WFeCo4 (F-43m)

WFeCo4 was modelled from NbFeCo4 (F-43m) by replacing Nb by W.

How was it computed?
Structure relaxed by PBEsol in our DFT code. Also run on that structure: the hybrid HSE06 (our DFT code) and r2SCAN (VASP). Relaxed separately: the machine-learned potential PET-OMat-S.

Computing times, on virtual CPUs of a shared AMD EPYC server
Method | k-points | One run
PBEsol (our DFT code) | 11×11×11 | 59 s on 1 CPU
r2SCAN (VASP) | 11×11×11 | not given
HSE06 (our DFT code) | 10×10×10 | 77 s on 16 CPUs
PET-OMat-S | n/a | under 1 s on 1 CPU
PBEsol+DMFT (w2dynamics) | 8×8×8 | not given
One run is the wall time to compute the 6-atom cell from scratch, at fixed geometry with those k-points, plus any analysis of its bands, orbitals and charges, which differs between methods. DMFT's k-points and times are for primitive cells, which can have fewer atoms, and one run covers its bands and all the iterations of its loop.

HSE06 tends to make a metal's bands too wide and its moments too large, so a GGA is often nearer to measurement. The density of states is a broadened average over interpolated bands, and can be 20% or more from the value at the Fermi level itself. The spins were started parallel, and another order may lie lower. The k-mesh alone can make changes of about 3% in the density of states, so its trend here is hardly resolved.

Where are the atoms?
{"space_group": "F-43m (No. 216)", "abc_angstrom": [6.447, 6.447, 6.447], "angles": [90, 90, 90], "sites": [["Fe", "4c", 0.25, 0.25, 0.25], ["Co", "16e", 0.1244, 0.1244, 0.6244], ["W", "4a", 0, 0, 0]]}

What does the calculation predict?
Property | Method and value
Formation energy (eV/atom) | PBEsol gives 0.043, PET-OMat-S gives 0.076
Spin moment per atom (μB) | PBEsol gives 0.84, HSE06 gives 1.67, r2SCAN gives 1.33
Volume per atom (Å³) | PBEsol gives 11.16, PET-OMat-S gives 11.63
Bulk modulus (GPa) | PET-OMat-S gives 191
Density of states within 0.4 eV of E_F (states/eV per atom) | PBEsol gives 1.34, HSE06 gives 0.42, r2SCAN gives 1.10

It has no band gap in PBEsol, and the states at the Fermi level are mainly Co d. It has none in HSE06 either. Dynamical mean-field theory (PBEsol+DMFT in w2dynamics; U = 7.3 eV and J = 0.88 eV on Co d; U = 6.6 eV and J = 0.82 eV on Fe d) describes the paramagnet at 600 K. Such results depend on U and J. The paramagnet is a bad metal, in which d electrons of Fe scatter too strongly to form quasiparticles, so it has no mass enhancement. It has unscreened d moments of up to 2.0 μB.

What is known of its stability?
At 0 K, PET-OMat-S finds it unstable, with imaginary vibration at the zone centre (down to 74i cm⁻¹). In PBEsol it is unstable against its elements.